Relaxed structures: V

In pure V, every V atom was replaced by Cr or Nb. Each began in the structure of V, and the atoms and the lattice relaxed within its symmetry.

V (Im-3m), relaxed in MS2 (VASP):
{"group": "Im-3m", "cell": {"a": 2.973}, "sites": [["V", "2a", 0, 0, 0]]}

Nb (Im-3m), relaxed in MS2 (VASP):
{"group": "Im-3m", "cell": {"a": 3.305}, "sites": [["Nb", "2a", 0, 0, 0]]}
